Computed properties of Al2NP (Pmc21)

This crystal was modelled from In2NP (Pmc21; itself made from InN by substitution) by replacing In by Al.

PBE: plane-wave DFT (VASP), gave the structure
PBEsol0: hybrid DFT (PySCF), at the PBE geometry
PET-MAD-S 1.6: machine-learned potential, relaxed for itself

Computing times, on virtual CPUs of a shared server
Method | k-points | One run
PBE (VASP) | 8×4×5 | not given
r2SCAN (VASP) | 8×4×5 | not given
PBEsol0 (PySCF) | 4×3×3 | 60 min on 1 CPU
PET-MAD-S 1.6 | n/a | under 1 s on 1 CPU
One run is the wall time to compute the 8-atom cell from scratch, at fixed geometry with those k-points, plus any analysis of its bands, orbitals and charges, which differs between methods.

The formation energy's elemental references include orthorhombic P. The hardness isn't simulated, but is estimated as 0.151 times the shear modulus, by Teter's empirical rule. In tests on known covalent crystals, that was typically within 20% of the measured hardness, and at times 50% off. It leaves out the hardening of real samples by alloying, dopants and other defects.

data_Al2NP
_symmetry_space_group_name_H-M 'Pmc21'
_symmetry_Int_Tables_number 26
_cell_length_a 3.493
_cell_length_b 6.077
_cell_length_c 5.651
_cell_angle_alpha 90
_cell_angle_beta 90
_cell_angle_gamma 90
loop_
_atom_site_label
_atom_site_fract_x
_atom_site_fract_y
_atom_site_fract_z
N1 0 0.3484 0.3796
P1 0.5 0.1724 0.8793
Al1 0 0.3724 0.0399
Al2 0.5 0.2101 0.4613

Al has 2 N at 1.92 to 1.99 and 2 P at 2.31 to 2.37 Å.

Property | PBE | PBEsol0 | PET-MAD-S 1.6
Band gap (eV) | 0.57 | 2.01 | n/a
Formation energy (eV/atom) | −0.833 | n/a | −0.961
Volume per atom (Å³) | 15.00 | n/a | 14.80
Bulk modulus (GPa) | 122 | n/a | 133
Vickers hardness estimate (GPa) | 10.0 | n/a | 11.1
Harmonic-mean electron mass (m_e) | 0.244 | n/a | n/a

In PBE the gap is indirect; the valence edge is mainly P p; the conduction edge is mainly Al s and N s.

At 0 K, PBE finds no imaginary vibration at the zone centre.